Trigonal CaPd4In2Sn from first principles

The starting structure is a calculated one from the Alexandria database (agm004797230).

Method
Structure relaxed by PBEsol in a DFT program. Relaxed separately: the hybrid HSE06, the machine-learned potential PET-OMat-S and r2SCAN.

Computing times, on virtual CPUs of a shared AMD EPYC server
Method | k-points | One run
PBEsol | 8×8×8 | 60 s on 1 CPU
r2SCAN | 8×8×8 | 91 s on 1 CPU
HSE06 | 7×7×7 | 1.8 min on 8 CPUs
HSE03 | 7×7×7 | 1.8 min on 8 CPUs
PET-OMat-S | n/a | under 1 s on 1 CPU
One run is the wall time to compute the 8-atom cell from scratch, at fixed geometry with those k-points, plus any analysis of its bands, orbitals and charges, which differs between methods.

HSE06 tends to make a metal's bands too wide and its moments too large, so a GGA is often nearer to measurement. The density of states is a broadened average over interpolated bands, and can be 20% or more from the value at the Fermi level itself.

Properties
Property | Method and value
Formation energy (eV/atom) | PBEsol gives −0.600, HSE06 gives −0.751, PET-OMat-S gives −0.582, r2SCAN gives −0.612
Volume per atom (Å³) | PBEsol gives 18.02, HSE06 gives 18.51, PET-OMat-S gives 19.06, r2SCAN gives 18.45
Bulk modulus (GPa) | PET-OMat-S gives 89, r2SCAN gives 102
Density of states at E_F (states/eV per atom) | PBEsol gives 0.34, HSE06 gives 0.27, r2SCAN gives 0.32
Shear modulus (GPa) | PET-OMat-S gives 22, r2SCAN gives 28
Debye temperature from elasticity (K) | PET-OMat-S gives 200, r2SCAN gives 224
Highest phonon at Γ (cm⁻¹) | PBEsol gives 223, PET-OMat-S gives 210, r2SCAN gives 218

It has no band gap in PBEsol. It has none in HSE06 or HSE03 either.

Stability
At 0 K, PBEsol finds no imaginary vibration at the zone centre.

Structure
The crystal is trigonal (R-3m). Its primitive cell in extended XYZ format, in Å:
8
Lattice="2.3421 4.0566 0 -2.3421 4.0566 0 0 -2.7044 7.5861" pbc="T T T"
Ca 0 0 0
Pd 0 0 2.995
Pd 0 5.409 4.591
Pd 0 2.704 1.128
Pd 0 2.704 6.458
In 0 0 5.805
In 0 5.409 1.781
Sn 0 2.704 3.793